Computed properties of Ni2AgIn2 (P-3m1)

The starting structure is that of Ni2In3 (P-3m1), with 1/3 of the In replaced by Ag in one ordered arrangement.

How was it computed?
The geometry is from r2SCAN (500 eV cutoff) under symmetry constraints. Single-point runs followed with the hybrid HSE06. Values from PBEsol follow a separate relaxation.

Computing times, on virtual CPUs of a shared Intel Xeon server
Method | k-points | One run
r2SCAN | 9×9×3 | 2.8 min on 1 CPU
PBEsol | 9×9×3 | 1.7 min on 1 CPU
r2SCAN+rVV10 | 9×9×3 | 1.7 min on 1 CPU
HSE06 | 9×9×3 | 2.4 min on 8 CPUs
HISS | 9×9×3 | 2.6 min on 8 CPUs
One run is the wall time to compute the 10-atom cell from scratch, at fixed geometry with those k-points, plus any analysis of its bands, orbitals and charges, which differs between methods.

The properties listed below are for a state with no moment on Ni. HSE06 tends to make a metal's bands too wide and its moments too large, so a GGA is often nearer to measurement. The density of states is a broadened average over interpolated bands, and can be 20% or more from the value at the Fermi level itself.

Where are the atoms?
The crystal is trigonal (P-3m1). Its primitive cell in fractional coordinates:
a, b, c = 4.326, 4.326, 10.499 Å; α, β, γ = 90°, 90°, 120°
Ni 0.6667 0.3333 0.1819
Ni 0.3333 0.6667 0.8181
Ni 0.6667 0.3333 0.6843
Ni 0.3333 0.6667 0.3157
Ag 0.6667 0.3333 0.4334
Ag 0.3333 0.6667 0.5666
In 0.6667 0.3333 0.9263
In 0.3333 0.6667 0.0737
In 0 0 0.7239
In 0 0 0.2761

What does the calculation predict?
Formation energy (eV/atom): r2SCAN gives −0.034, PBEsol gives −0.039
Volume per atom (Å³): r2SCAN gives 17.02, PBEsol gives 16.70
Bulk modulus (GPa): PBEsol gives 115
Density of states at E_F (states/eV per atom): r2SCAN gives 0.50, HSE06 gives 0.36, PBEsol gives 0.53
Shear modulus (GPa): PBEsol gives 37
Debye temperature from elasticity (K): PBEsol gives 265

It has no band gap in r2SCAN. It has none in HSE06 or HISS either.

What is known of its stability?
At 0 K, PBEsol finds no imaginary vibration at the zone centre.